Tetragonal Rb3SeO4F from first principles

This crystal was built from K3SeO4F (I4/mcm) by replacing K by Rb.

Method
VASP relaxed the cell in HSE06, with PBE PAW potentials (O, F, Se, Rb_sv), a 520 eV cutoff, Gaussian smearing of 0.02 eV, 25% exact exchange screened at 0.2 1/Å, and energies, forces and stresses corrected to twice the k-points along each axis by r2SCAN's change. A copy was also relaxed with r2SCAN (VASP) and the machine-learned potential SevenNet-0.

Computing times, on virtual CPUs of a shared Intel Xeon server
Method | k-points | One run
HSE06 (VASP) | 2×2×2 | 6.4 min on 12 CPUs
r2SCAN (VASP) | 4×4×4 | 4.4 min on 8 CPUs
CAM-B3LYP (VASP) | 2×2×2 | 5.1 min on 8 CPUs
SevenNet-0 | n/a | under 1 s on 1 CPU
One run is the wall time to compute the 18-atom cell from scratch, at fixed geometry with those k-points, plus any analysis of its bands, orbitals and charges, which differs between methods. Semilocal runs correct the energies, forces and stresses of HSE06 (VASP) for a coarse k-mesh, and a single run's time leaves them out.

The HSE06 k-mesh is coarse, which can put its gap about 0.1 eV off.

Properties
Property | HSE06 | r2SCAN | SevenNet-0
Band gap (eV) | 6.09 | 4.84 | n/a
Formation energy (eV/atom) | −1.746 | −1.871 | −1.715
Volume per atom (Å³) | 19.87 | 19.21 | 20.42
Bulk modulus (GPa) | n/a | n/a | 24

In HSE06 the gap is indirect; the valence edge is mainly O p; the conduction edge is mainly O p and O s. CAM-B3LYP typically makes a semiconductor's gap 2.5 eV too wide. The hybrid CAM-B3LYP in the program VASP disagrees on the band gap, giving 9.20 eV.

Stability
At 0 K, SevenNet-0 finds no imaginary vibration at the zone centre.

Structure
The crystal is tetragonal (I4/mcm). Its primitive cell in extended XYZ format, in Å:
18
Lattice="-3.8807 3.8807 5.937 3.8807 -3.8807 5.937 3.8807 3.8807 -5.937" pbc="T T T"
O 0.941 4.821 3.936
O 2.94 -0.941 2.001
O 2.94 0.941 3.936
O 0.941 2.94 2.001
O -0.941 2.94 3.936
O 4.821 0.941 2.001
O 4.821 -0.941 3.936
O -0.941 4.821 2.001
F 0 0 0
F 0 0 5.937
Rb 0 0 2.969
Rb 0 0 8.906
Rb 1.491 5.372 0
Rb 2.389 -1.491 5.937
Rb 2.389 1.491 0
Rb 1.491 2.389 5.937
Se 0 3.881 2.969
Se 3.881 0 2.969